Relaxed structures: NaLiSn2Cl6

In NaLiSn2Cl6, every Sn atom was replaced by Ge or Pb. Each began in the structure of NaLiSn2Cl6, and the atoms and the lattice relaxed within its symmetry.

NaLiSn2Cl6 (R3), relaxed in vdW-DF2 (VASP):
{"group": "R3", "cell": {"a": 7.18, "c": 18.716}, "sites": [["Cl", "9b", 0.0618, 0.3385, 0.5657], ["Cl", "9b", 0.0658, 0.7065, 0.0693], ["Li", "3a", 0, 0, 0.5063], ["Na", "3a", 0, 0, 0.9994], ["Sn", "3a", 0, 0, 0.3025], ["Sn", "3a", 0, 0, 0.8008]]}

NaLiSn2Cl6 (R3), relaxed in r2SCAN (GPAW):
{"group": "R3", "cell": {"a": 7.161, "c": 18.694}, "sites": [["Cl", "9b", 0.015, 0.4257, 0.7704], ["Cl", "9b", 0.0315, 0.6051, 0.2648], ["Li", "3a", 0, 0, 0.5008], ["Na", "3a", 0, 0, 0.0012], ["Sn", "3a", 0, 0, 0.1906], ["Sn", "3a", 0, 0, 0.6878]]}

NaLiGe2Cl6 (R3), relaxed in vdW-DF2 (VASP):
{"group": "R3", "cell": {"a": 6.965, "c": 19.286}, "sites": [["Cl", "9b", 0.0142, 0.3912, 0.7736], ["Cl", "9b", 0.025, 0.7229, 0.6021], ["Ge", "3a", 0, 0, 0.1834], ["Ge", "3a", 0, 0, 0.6786], ["Li", "3a", 0, 0, 0.4934], ["Na", "3a", 0, 0, 0.0034]]}

NaLiGe2Cl6 (R3), relaxed in r2SCAN (GPAW):
{"group": "R3", "cell": {"a": 6.952, "c": 19.617}, "sites": [["Cl", "9b", 0.0863, 0.7185, 0.0659], ["Cl", "9b", 0.0895, 0.3547, 0.558], ["Ge", "3a", 0, 0, 0.329], ["Ge", "3a", 0, 0, 0.8226], ["Li", "3a", 0, 0, 0.4965], ["Na", "3a", 0, 0, 0.9944]]}

NaLiPb2Cl6 (R3), relaxed in vdW-DF2 (VASP):
{"group": "R3", "cell": {"a": 7.195, "c": 18.768}, "sites": [["Cl", "9b", 0, 0.3891, 0.765], ["Cl", "9b", 0.0219, 0.6255, 0.2615], ["Li", "3a", 0, 0, 0.4954], ["Na", "3a", 0, 0, 0.0008], ["Pb", "3a", 0, 0, 0.2052], ["Pb", "3a", 0, 0, 0.7049]]}

NaLiPb2Cl6 (R3), relaxed in r2SCAN (GPAW):
{"group": "R3", "cell": {"a": 7.083, "c": 18.338}, "sites": [["Cl", "9b", 0.0582, 0.3392, 0.5682], ["Cl", "9b", 0.0656, 0.7029, 0.0718], ["Li", "3a", 0, 0, 0.4992], ["Na", "3a", 0, 0, 0.0006], ["Pb", "3a", 0, 0, 0.2964], ["Pb", "3a", 0, 0, 0.7981]]}

NaLiPb2Cl6 (R3), held on the lattice of NaLiSn2Cl6, relaxed in PBEsol (VASP):
{"group": "R3", "cell": {"a": 7.032, "c": 18.256}, "sites": [["Cl", "9b", 0.0545, 0.3378, 0.5679], ["Cl", "9b", 0.0639, 0.6981, 0.072], ["Li", "3a", 0, 0, 0.4979], ["Na", "3a", 0, 0, 0.0013], ["Pb", "3a", 0, 0, 0.2962], ["Pb", "3a", 0, 0, 0.799]]}

NaLiPb2Cl6 (R3), held on the lattice of NaLiSn2Cl6, relaxed in vdW-DF2 (VASP):
{"group": "R3", "cell": {"a": 7.18, "c": 18.719}, "sites": [["Cl", "9b", 0.0217, 0.6243, 0.2612], ["Cl", "9b", 0.0566, 0.3336, 0.0982], ["Li", "3a", 0, 0, 0.496], ["Na", "3a", 0, 0, 0.0009], ["Pb", "3a", 0, 0, 0.2055], ["Pb", "3a", 0, 0, 0.7054]]}

NaLiPb2Cl6 (R3), held on the lattice of NaLiSn2Cl6, relaxed in r2SCAN (GPAW):
{"group": "R3", "cell": {"a": 7.16, "c": 18.679}, "sites": [["Cl", "9b", 0.0089, 0.3892, 0.7662], ["Cl", "9b", 0.0309, 0.7293, 0.5959], ["Li", "3a", 0, 0, 0.5002], ["Na", "3a", 0, 0, 0.9989], ["Pb", "3a", 0, 0, 0.1995], ["Pb", "3a", 0, 0, 0.7009]]}
